Relaxed structures: Ti2O

The outermost plane of Ti on both faces of a (10-10) film of Ti2O was replaced by Co, Ge or Ag. The film has 12 atoms in its cell. They relaxed, at the in-plane lattice that an earlier step gave it.

A (10-10) film of Ti2O, about 10 Å thick, relaxed in PBE (Quantum ESPRESSO):
12
Lattice="2.9797 0 0 0 4.8078 0 0 0 22.461" pbc="T T F"
Ti 0 3.535 6.72
O 1.49 4.746 7.288
Ti 0 1.188 8.09
Ti 1.49 3.521 9.124
O 0 4.807 9.951
Ti 1.49 1.277 10.755
Ti 0 3.531 11.706
O 1.49 0.001 12.51
Ti 0 1.287 13.337
Ti 1.49 3.62 14.371
O 0 0.061 15.173
Ti 1.49 1.272 15.741

A (10-10) film of Ti2O, about 10 Å thick, with Co for the outermost Ti, spin-polarized, relaxed in PBE (Quantum ESPRESSO):
12
Lattice="2.9797 0 0 0 4.8078 0 0 0 22.0233" pbc="T T F"
Co 0 3.326 6.982
O 1.49 0.042 7.161
Ti 0 1.196 7.844
Ti 1.49 3.512 8.894
O 0 4.804 9.742
Ti 1.49 1.295 10.531
Ti 0 3.513 11.492
O 1.49 0.003 12.282
Ti 0 1.295 13.129
Ti 1.49 3.612 14.179
O 0 4.766 14.863
Co 1.49 1.482 15.041

A (10-10) film of Ti2O, about 10 Å thick, with Ge for the outermost Ti, relaxed in PBE (Quantum ESPRESSO):
12
Lattice="2.9797 0 0 0 4.8078 0 0 0 22.0233" pbc="T T F"
Ge 0 3.163 6.26
O 1.49 0.084 7.331
Ti 0 1.244 8.014
Ti 1.49 3.534 8.787
O 0 4.798 9.735
Ti 1.49 1.277 10.598
Ti 0 3.53 11.426
O 1.49 0.01 12.289
Ti 0 1.274 13.237
Ti 1.49 3.563 14.01
O 0 4.724 14.692
Ge 1.49 1.645 15.763

A (10-10) film of Ti2O, about 10 Å thick, with Ag for the outermost Ti, relaxed in PBE (Quantum ESPRESSO):
12
Lattice="2.9797 0 0 0 4.8078 0 0 0 22.0233" pbc="T T F"
Ag 0 2.948 6.086
O 1.49 0.122 7.362
Ti 0 1.144 8.022
Ti 1.49 3.51 8.742
O 0 4.787 9.74
Ti 1.49 1.276 10.626
Ti 0 3.532 11.397
O 1.49 0.021 12.284
Ti 0 1.298 13.281
Ti 1.49 3.664 14.002
O 0 4.686 14.661
Ag 1.49 1.86 15.937
